Relaxed structures: B2PAs

Biaxial strain was applied to B2PAs in the (100) plane. Positive strain is tensile. The atoms and the rest of the lattice relaxed, so that the only stress is the imposed one.

B2PAs (I-42d), relaxed in PBEsol (Quantum ESPRESSO):
{"group": "I-42d", "cell": {"a": 4.65, "c": 9.285}, "sites": [["As", "4a", 0, 0, 0], ["B", "8d", 0.2303, 0.75, 0.625], ["P", "4b", 0, 0, 0.5]]}

B2PAs (I-42d), -0.8% biaxial strain in the (100) plane, relaxed in PBEsol (Quantum ESPRESSO):
{"group": "I2_12_12_1", "cell": {"a": 4.613, "b": 4.668, "c": 9.21}, "sites": [["As", "4c", 0, 0.25, 0.625], ["B", "4a", 0.2302, 0.5, 0.25], ["B", "4b", 0.25, 0.0197, 0], ["P", "4c", 0, 0.25, 0.125]]}

B2PAs (I-42d), -0.8% biaxial strain in the (100) plane, relaxed in r2SCAN (VASP):
{"group": "I2_12_12_1", "cell": {"a": 4.621, "b": 4.675, "c": 9.228}, "sites": [["As", "4c", 0, 0.25, 0.625], ["B", "4a", 0.2309, 0.5, 0.25], ["B", "4b", 0.25, 0.0191, 0], ["P", "4c", 0, 0.25, 0.125]]}

B2PAs (I-42d), +0.8% biaxial strain in the (100) plane, relaxed in PBEsol (Quantum ESPRESSO):
{"group": "I2_12_12_1", "cell": {"a": 4.631, "b": 4.687, "c": 9.359}, "sites": [["As", "4c", 0, 0.25, 0.625], ["B", "4a", 0.2303, 0, 0.25], ["B", "4b", 0.25, 0.4803, 0], ["P", "4c", 0, 0.25, 0.125]]}

B2PAs (I-42d), +0.8% biaxial strain in the (100) plane, relaxed in r2SCAN (VASP):
{"group": "I2_12_12_1", "cell": {"a": 4.642, "b": 4.696, "c": 9.377}, "sites": [["As", "4c", 0, 0.25, 0.625], ["B", "4a", 0.231, 0, 0.25], ["B", "4b", 0.25, 0.481, 0], ["P", "4c", 0, 0.25, 0.125]]}

B2PAs (I-42d), +1.6% biaxial strain in the (100) plane, relaxed in PBEsol (Quantum ESPRESSO):
{"group": "I2_12_12_1", "cell": {"a": 4.613, "b": 4.724, "c": 9.433}, "sites": [["As", "4c", 0, 0.25, 0.6249], ["B", "4a", 0.2302, 0, 0.25], ["B", "4b", 0.25, 0.4804, 0], ["P", "4c", 0, 0.25, 0.1251]]}

B2PAs (I-42d), +1.6% biaxial strain in the (100) plane, relaxed in r2SCAN (VASP):
{"group": "I2_12_12_1", "cell": {"a": 4.626, "b": 4.733, "c": 9.451}, "sites": [["As", "4c", 0, 0.25, 0.6249], ["B", "4a", 0.231, 0, 0.25], ["B", "4b", 0.25, 0.481, 0], ["P", "4c", 0, 0.25, 0.1251]]}

B2PAs (I-42d), +1.6% biaxial strain in the (100) plane, other dimensions held, relaxed in PBEsol (Quantum ESPRESSO):
{"group": "I2_12_12_1", "cell": {"a": 4.65, "b": 4.724, "c": 9.433}, "sites": [["As", "4c", 0, 0.25, 0.6249], ["B", "4a", 0.2303, 0, 0.25], ["B", "4b", 0.25, 0.4804, 0], ["P", "4c", 0, 0.25, 0.1251]]}

B2PAs (I-42d), +1.6% biaxial strain in the (100) plane, other dimensions held, relaxed in r2SCAN (VASP):
{"group": "I2_12_12_1", "cell": {"a": 4.659, "b": 4.733, "c": 9.451}, "sites": [["As", "4c", 0, 0.25, 0.6249], ["B", "4a", 0.231, 0, 0.25], ["B", "4b", 0.25, 0.481, 0], ["P", "4c", 0, 0.25, 0.1251]]}
